ScZrAuZn (P4mm)

The starting structure is a calculated one from the Alexandria database (agm005185932).

The geometry is from r2SCAN (500 eV cutoff) under symmetry constraints. Values from the hybrid HSE06 follow a separate relaxation.

Computing times, on virtual CPUs of a shared AMD EPYC server
Method | k-points | One run
r2SCAN | 12×12×6 | 60 s on 1 CPU
r2SCAN+SOC | 12×12×6 | 2.1 min on 1 CPU
HSE06 | 10×10×5 | 57 s on 4 CPUs
HISS | 10×10×5 | 59 s on 4 CPUs
One run is the wall time to compute the 4-atom cell from scratch, at fixed geometry with those k-points, plus any analysis of its bands, orbitals and charges, which differs between methods.

The plasma energy is the unscreened one, from the bands' slopes on the Fermi surface, which was sampled on a fine grid of its own, and not on the k-mesh. It is not the plasmon's energy, which is shifted by transitions between bands. Among metals that have been measured, Drude fits to optical data mostly come within 10% of such values for simple and noble metals. They are up to about 40% lower for transition metals and their compounds, and lower still for strongly correlated ones. The mean over directions is a root mean square. Spin-orbit coupling can matter with Au: in tests on metals with 5d elements, it lowered the plasma energy by 5% typically and 17% at most. The product ρλ of resistivity and mean free path follows from the Fermi surface alone, which was sampled on a fine grid of its own, and not on the k-mesh. It assumes one mean free path λ for all electrons, and gives neither ρ nor λ by itself. The smaller it is, the less resistivity a thin film's or wire's surfaces add. As a guide to real films it is rough: among metals that have been measured, fits to resistivity against thickness match it for some, and are larger for most, at times tenfold. The mean over directions is a harmonic one. Spin-orbit coupling can matter with Au: in tests on W and Pt, it raised ρλ by 10 to 25%. HSE06 tends to make a metal's bands too wide and its moments too large, so a GGA is often nearer to measurement.

Method | Formation energy (eV/atom) | Volume per atom (Å³) | Drude plasma energy (mean over directions), in eV | Resistivity times mean free path, ρλ (mean over directions), in 10⁻¹⁶ Ω m²
r2SCAN | −0.526 | 18.94 | 3.44 | 13.3
HSE06 | −0.490 | 19.14 | n/a | n/a

It has no band gap in r2SCAN, and the states at the Fermi level are mainly Zr d and Sc d. It has none in HSE06 or HISS either.

At 0 K, PBEsol in a DFT program finds an imaginary vibration in a supercell of 128 atoms, which may only come from too few k-points.

{"space_group": "P4mm (No. 99)", "abc_angstrom": [3.322, 3.322, 6.864], "angles": [90, 90, 90], "sites": [["Sc", "1a", 0, 0, 0.9987], ["Zn", "1b", 0.5, 0.5, 0.2397], ["Zr", "1a", 0, 0, 0.488], ["Au", "1b", 0.5, 0.5, 0.7626]]}